Relaxed structures: TaSn4S7Se3

In TaSn4S7Se3, one Sn atom in 12 (site 3 of 4) was replaced by Ga or In. All runs used one cell of 45 atoms, in which the atoms and the lattice relaxed.

TaSn4S7Se3 (P3m1), relaxed in rVV10:
{"group": "P3m1", "cell": {"a": 3.725, "c": 29.776}, "sites": [["S", "1b", "1/3", "2/3", 0.1508], ["S", "1b", "1/3", "2/3", 0.3469], ["S", "1b", "1/3", "2/3", 0.5434], ["S", "1b", "1/3", "2/3", 0.7493], ["S", "1b", "1/3", "2/3", 0.9556], ["S", "1c", "2/3", "1/3", 0.0562], ["S", "1c", "2/3", "1/3", 0.4475], ["Se", "1c", "2/3", "1/3", 0.2506], ["Se", "1c", "2/3", "1/3", 0.6498], ["Se", "1c", "2/3", "1/3", 0.8558], ["Sn", "1a", 0, 0, 0.006], ["Sn", "1a", 0, 0, 0.3974], ["Sn", "1a", 0, 0, 0.594], ["Sn", "1a", 0, 0, 0.7999], ["Ta", "1a", 0, 0, 0.1968]]}

TaSn4S7Se3 (P3m1), relaxed in HSE06+D3(BJ):
{"group": "P3m1", "cell": {"a": 3.604, "c": 29.037}, "sites": [["S", "1b", "1/3", "2/3", 0.5534], ["S", "1b", "1/3", "2/3", 0.9436], ["S", "1c", "2/3", "1/3", 0.044], ["S", "1c", "2/3", "1/3", 0.2503], ["S", "1c", "2/3", "1/3", 0.4561], ["S", "1c", "2/3", "1/3", 0.6539], ["S", "1c", "2/3", "1/3", 0.8508], ["Se", "1b", "1/3", "2/3", 0.1441], ["Se", "1b", "1/3", "2/3", 0.3498], ["Se", "1b", "1/3", "2/3", 0.7486], ["Sn", "1a", 0, 0, 0.1997], ["Sn", "1a", 0, 0, 0.4055], ["Sn", "1a", 0, 0, 0.6035], ["Sn", "1a", 0, 0, 0.9936], ["Ta", "1a", 0, 0, 0.8031]]}

Ga substituting for Sn (site 3 of 4) in TaSn4S7Se3 (P3m1), 1 in 12, relaxed in r2SCAN+D3(BJ):
{"group": "P31m", "cell": {"a": 6.279, "c": 30.183}, "sites": [["Ga", "1a", 0, 0, 0.5893], ["S", "3c", 0, 0.3333, 0.055], ["S", "3c", 0, 0.3335, 0.4466], ["S", "3c", 0, 0.6666, 0.7507], ["S", "3c", 0, 0.6667, 0.1518], ["S", "3c", 0, 0.6667, 0.9573], ["S", "3c", 0, 0.6667, 0.3489], ["S", "3c", 0, 0.6747, 0.5457], ["Se", "3c", 0, 0.318, 0.6468], ["Se", "3c", 0, 0.3333, 0.2502], ["Se", "3c", 0, 0.3333, 0.8539], ["Sn", "1a", 0, 0, 0.006], ["Sn", "1a", 0, 0, 0.3982], ["Sn", "1a", 0, 0, 0.7996], ["Sn", "2b", "1/3", "2/3", 0.006], ["Sn", "2b", "1/3", "2/3", 0.3982], ["Sn", "2b", "1/3", "2/3", 0.593], ["Sn", "2b", "1/3", "2/3", 0.7996], ["Ta", "1a", 0, 0, 0.1976], ["Ta", "2b", "1/3", "2/3", 0.1976]]}

Ga substituting for Sn (site 3 of 4) in TaSn4S7Se3 (P3m1), 1 in 12, relaxed in rVV10:
{"group": "P31m", "cell": {"a": 6.411, "c": 29.829}, "sites": [["Ga", "1a", 0, 0, 0.5868], ["S", "3c", 0, 0.3333, 0.0564], ["S", "3c", 0, 0.3334, 0.4486], ["S", "3c", 0, 0.6662, 0.7488], ["S", "3c", 0, 0.6666, 0.9554], ["S", "3c", 0, 0.6667, 0.3477], ["S", "3c", 0, 0.6667, 0.1512], ["S", "3c", 0, 0.6726, 0.5438], ["Se", "3c", 0, 0.3144, 0.6486], ["Se", "3c", 0, 0.3332, 0.8556], ["Se", "3c", 0, 0.3333, 0.2515], ["Sn", "1a", 0, 0, 0.0058], ["Sn", "1a", 0, 0, 0.3986], ["Sn", "1a", 0, 0, 0.7993], ["Sn", "2b", "1/3", "2/3", 0.0058], ["Sn", "2b", "1/3", "2/3", 0.3986], ["Sn", "2b", "1/3", "2/3", 0.5934], ["Sn", "2b", "1/3", "2/3", 0.7994], ["Ta", "1a", 0, 0, 0.1975], ["Ta", "2b", "1/3", "2/3", 0.1975]]}

Ga substituting for Sn (site 3 of 4) in TaSn4S7Se3 (P3m1), 1 in 12, relaxed in HSE06+D3(BJ):
{"group": "P31m", "cell": {"a": 6.203, "c": 29.093}, "sites": [["Ga", "1a", 0, 0, 0.589], ["S", "3c", 0, 0.3333, 0.0567], ["S", "3c", 0, 0.3335, 0.4476], ["S", "3c", 0, 0.6663, 0.7493], ["S", "3c", 0, 0.6667, 0.9558], ["S", "3c", 0, 0.6667, 0.1498], ["S", "3c", 0, 0.6667, 0.3467], ["S", "3c", 0, 0.6737, 0.5441], ["Se", "3c", 0, 0.3171, 0.6486], ["Se", "3c", 0, 0.3332, 0.8559], ["Se", "3c", 0, "1/3", 0.2525], ["Sn", "1a", 0, 0, 0.0061], ["Sn", "1a", 0, 0, 0.3977], ["Sn", "1a", 0, 0, 0.7997], ["Sn", "2b", "1/3", "2/3", 0.0061], ["Sn", "2b", "1/3", "2/3", 0.3977], ["Sn", "2b", "1/3", "2/3", 0.5931], ["Sn", "2b", "1/3", "2/3", 0.7998], ["Ta", "1a", 0, 0, 0.1977], ["Ta", "2b", "1/3", "2/3", 0.1977]]}

In substituting for Sn (site 3 of 4) in TaSn4S7Se3 (P3m1), 1 in 12, relaxed in r2SCAN+D3(BJ):
{"group": "P31m", "cell": {"a": 6.306, "c": 30.207}, "sites": [["In", "1a", 0, 0, 0.5903], ["S", "3c", 0, 0.3325, 0.4452], ["S", "3c", 0, 0.3333, 0.0551], ["S", "3c", 0, 0.6563, 0.5442], ["S", "3c", 0, 0.666, 0.3479], ["S", "3c", 0, 0.6667, 0.1517], ["S", "3c", 0, 0.6667, 0.9578], ["S", "3c", 0, 0.6671, 0.7521], ["Se", "3c", 0, 0.3333, 0.2495], ["Se", "3c", 0, 0.3336, 0.8548], ["Se", "3c", 0, 0.3343, 0.6486], ["Sn", "1a", 0, 0, 0.0064], ["Sn", "1a", 0, 0, 0.3967], ["Sn", "1a", 0, 0, 0.8009], ["Sn", "2b", "1/3", "2/3", 0.0064], ["Sn", "2b", "1/3", "2/3", 0.3971], ["Sn", "2b", "1/3", "2/3", 0.5929], ["Sn", "2b", "1/3", "2/3", 0.8007], ["Ta", "1a", 0, 0, 0.1971], ["Ta", "2b", "1/3", "2/3", 0.1971]]}

In substituting for Sn (site 3 of 4) in TaSn4S7Se3 (P3m1), 1 in 12, relaxed in rVV10:
{"group": "P31m", "cell": {"a": 6.438, "c": 29.842}, "sites": [["In", "1a", 0, 0, 0.5889], ["S", "3c", 0, 0.332, 0.4471], ["S", "3c", 0, 0.3334, 0.0565], ["S", "3c", 0, 0.6555, 0.5423], ["S", "3c", 0, 0.6656, 0.3466], ["S", "3c", 0, 0.6666, 0.151], ["S", "3c", 0, 0.6667, 0.9559], ["S", "3c", 0, 0.6674, 0.7501], ["Se", "3c", 0, 0.3314, 0.6503], ["Se", "3c", 0, 0.3333, 0.2509], ["Se", "3c", 0, 0.3341, 0.8566], ["Sn", "1a", 0, 0, 0.0061], ["Sn", "1a", 0, 0, 0.397], ["Sn", "1a", 0, 0, 0.8008], ["Sn", "2b", "1/3", "2/3", 0.0061], ["Sn", "2b", "1/3", "2/3", 0.3975], ["Sn", "2b", "1/3", "2/3", 0.5929], ["Sn", "2b", "1/3", "2/3", 0.8004], ["Ta", "1a", 0, 0, 0.197], ["Ta", "2b", "1/3", "2/3", 0.1971]]}

In substituting for Sn (site 3 of 4) in TaSn4S7Se3 (P3m1), 1 in 12, relaxed in HSE06+D3(BJ):
{"group": "P31m", "cell": {"a": 6.229, "c": 29.116}, "sites": [["In", "1a", 0, 0, 0.59], ["S", "3c", 0, 0.332, 0.4463], ["S", "3c", 0, 0.3334, 0.0567], ["S", "3c", 0, 0.6556, 0.5425], ["S", "3c", 0, 0.6657, 0.3459], ["S", "3c", 0, 0.6666, 0.1497], ["S", "3c", 0, 0.6667, 0.9562], ["S", "3c", 0, 0.6673, 0.7505], ["Se", "3c", 0, 0.3333, 0.2519], ["Se", "3c", 0, 0.3337, 0.6505], ["Se", "3c", 0, 0.3338, 0.8567], ["Sn", "1a", 0, 0, 0.0063], ["Sn", "1a", 0, 0, 0.3963], ["Sn", "1a", 0, 0, 0.801], ["Sn", "2b", "1/3", "2/3", 0.0063], ["Sn", "2b", "1/3", "2/3", 0.3969], ["Sn", "2b", "1/3", "2/3", 0.593], ["Sn", "2b", "1/3", "2/3", 0.8007], ["Ta", "1a", 0, 0, 0.1973], ["Ta", "2b", "1/3", "2/3", 0.1973]]}
